Relaxed structures: Sr2CuO3

In Sr2CuO3, one Cu atom in 5 was replaced by Ga or Sb. All runs used one cell of 30 atoms, in which the atoms and the lattice relaxed.

Sr2CuO3 (Immm), relaxed in r2SCAN+D3(BJ):
{"group": "Immm", "cell": {"a": 3.488, "b": 3.913, "c": 12.553}, "sites": [["Cu", "2a", 0, 0, 0], ["O", "2d", 0, 0.5, 0], ["O", "4i", 0, 0, 0.1543], ["Sr", "4i", 0, 0, 0.353]]}

Ga substituting for Cu in Sr2CuO3 (Immm), 1 in 5, relaxed in r2SCAN:
{"group": "C2/m", "cell": {"a": 11.212, "b": 12.645, "c": 8.042, "beta": 129.56}, "sites": [["Cu", "4i", 0.0978, 0.5, 0.3973], ["Cu", "4i", 0.1974, 0, 0.8004], ["Ga", "2a", 0, 0, 0], ["O", "2c", 0, 0, 0.5], ["O", "4g", 0, 0.154, 0], ["O", "4i", 0.105, 0.5, 0.9062], ["O", "4i", 0.188, 0, 0.2811], ["O", "8j", 0.1009, 0.3449, 0.4009], ["O", "8j", 0.198, 0.1546, 0.8002], ["Sr", "4g", 0, 0.3542, 0], ["Sr", "8j", 0.1041, 0.1476, 0.4079], ["Sr", "8j", 0.1947, 0.3519, 0.7961]]}

Ga substituting for Cu in Sr2CuO3 (Immm), 1 in 5, relaxed in PBEsol:
{"group": "C2/m", "cell": {"a": 11.138, "b": 12.548, "c": 7.99, "beta": 129.52}, "sites": [["Cu", "4i", 0.0983, 0.5, 0.3984], ["Cu", "4i", 0.1973, 0, 0.801], ["Ga", "2a", 0, 0, 0], ["O", "2c", 0, 0, 0.5], ["O", "4g", 0, 0.1551, 0], ["O", "4i", 0.104, 0.5, 0.9044], ["O", "4i", 0.1903, 0, 0.2844], ["O", "8j", 0.1008, 0.3444, 0.4008], ["O", "8j", 0.1981, 0.1549, 0.8005], ["Sr", "4g", 0, 0.3545, 0], ["Sr", "8j", 0.1042, 0.1476, 0.4081], ["Sr", "8j", 0.1946, 0.3517, 0.7961]]}

Ga substituting for Cu in Sr2CuO3 (Immm), 1 in 5, relaxed in r2SCAN+D3(BJ):
{"group": "C2/m", "cell": {"a": 11.143, "b": 12.611, "c": 7.994, "beta": 129.48}, "sites": [["Cu", "4i", 0.0981, 0.5, 0.3978], ["Cu", "4i", 0.1975, 0, 0.8007], ["Ga", "2a", 0, 0, 0], ["O", "2c", 0, 0, 0.5], ["O", "4g", 0, 0.154, 0], ["O", "4i", 0.1044, 0.5, 0.9054], ["O", "4i", 0.1887, 0, 0.282], ["O", "8j", 0.101, 0.3445, 0.4009], ["O", "8j", 0.1981, 0.1547, 0.8006], ["Sr", "4g", 0, 0.354, 0], ["Sr", "8j", 0.1041, 0.1477, 0.4079], ["Sr", "8j", 0.1947, 0.3516, 0.796]]}

Sb substituting for Cu in Sr2CuO3 (Immm), 1 in 5, relaxed in r2SCAN:
30
Lattice="7.0828 3.9818 0 5.3115 -1.9898 -6.3625 -5.3115 1.9898 -6.3625" pbc="T T T"
Sr 5.258 1.94 -10.851
Sr 1.8 2.113 -10.795
O 6.983 3.986 -10.698
O -1.778 2.003 -8.348
O 1.796 2.017 -8.322
O 5.319 1.985 -8.326
O 8.836 1.989 -8.328
Sr 3.616 3.892 -8.263
Sr -0.024 0.034 -8.188
Sr 3.466 0.015 -8.234
O 5.118 -0.067 -6.351
O 1.73 -0.045 -6.351
O 8.806 0.038 -6.351
Sb -4.878 1.998 -6.351
Cu -1.87 2.009 -6.351
Cu 1.776 1.966 -6.351
Cu 5.296 2.016 -6.351
Cu 8.824 1.995 -6.351
O 5.297 4.01 -6.351
O 1.602 4.061 -6.351
Sr -0.024 0.034 -4.515
Sr 3.466 0.015 -4.468
O -1.778 2.003 -4.354
O 1.796 2.017 -4.381
O 5.319 1.985 -4.376
O 8.836 1.989 -4.375
Sr 3.616 3.892 -4.44
O 6.983 3.986 -2.004
Sr 5.258 1.94 -1.851
Sr 1.8 2.113 -1.907

Sb substituting for Cu in Sr2CuO3 (Immm), 1 in 5, relaxed in PBEsol:
30
Lattice="7.0237 3.964 0 5.2673 -1.9811 -6.313 -5.2673 1.9811 -6.313" pbc="T T T"
Sr 5.216 1.929 -10.77
Sr 1.785 2.107 -10.713
O 6.921 3.967 -10.594
O -1.769 1.994 -8.286
O 1.782 2.005 -8.262
O 5.274 1.979 -8.268
O 8.763 1.981 -8.263
Sr 3.44 0.015 -8.172
Sr 3.584 3.872 -8.202
Sr -0.025 0.035 -8.119
O 1.722 -0.036 -6.302
O 5.09 -0.037 -6.302
O 8.733 0.037 -6.302
Sb -4.834 1.989 -6.302
Cu -1.877 2 -6.302
Cu 1.767 1.96 -6.302
Cu 5.249 2.005 -6.302
Cu 8.751 1.988 -6.302
O 1.606 4.012 -6.302
O 5.244 3.984 -6.302
Sr -0.025 0.035 -4.484
Sr 3.44 0.015 -4.432
Sr 3.584 3.872 -4.402
O -1.769 1.994 -4.318
O 1.782 2.005 -4.342
O 5.274 1.979 -4.335
O 8.763 1.981 -4.341
O 6.921 3.967 -2.009
Sr 1.785 2.107 -1.891
Sr 5.216 1.929 -1.834

Sb substituting for Cu in Sr2CuO3 (Immm), 1 in 5, relaxed in r2SCAN+D3(BJ):
30
Lattice="7.0345 3.9643 0 5.2754 -1.9813 -6.3464 -5.2754 1.9813 -6.3464" pbc="T T T"
Sr 5.222 1.931 -10.822
Sr 1.786 2.102 -10.767
O 6.937 3.967 -10.67
O -1.768 1.993 -8.33
O 1.78 2.008 -8.305
O 5.282 1.975 -8.31
O 8.776 1.983 -8.307
Sr -0.024 0.034 -8.169
Sr 3.444 0.017 -8.215
Sr 3.589 3.876 -8.245
O 5.088 -0.061 -6.335
O 1.72 -0.04 -6.335
O 8.747 0.037 -6.335
Sb -4.839 1.989 -6.335
Cu -1.861 2 -6.335
Cu 1.762 1.96 -6.335
Cu 5.259 2.005 -6.335
Cu 8.765 1.988 -6.335
O 1.597 4.037 -6.335
O 5.26 3.988 -6.335
Sr -0.024 0.034 -4.501
Sr 3.444 0.017 -4.455
O 1.78 2.008 -4.366
O 5.282 1.975 -4.361
O 8.776 1.983 -4.363
Sr 3.589 3.876 -4.425
O -1.768 1.993 -4.34
O 6.937 3.967 -2
Sr 1.786 2.102 -1.904
Sr 5.222 1.931 -1.848
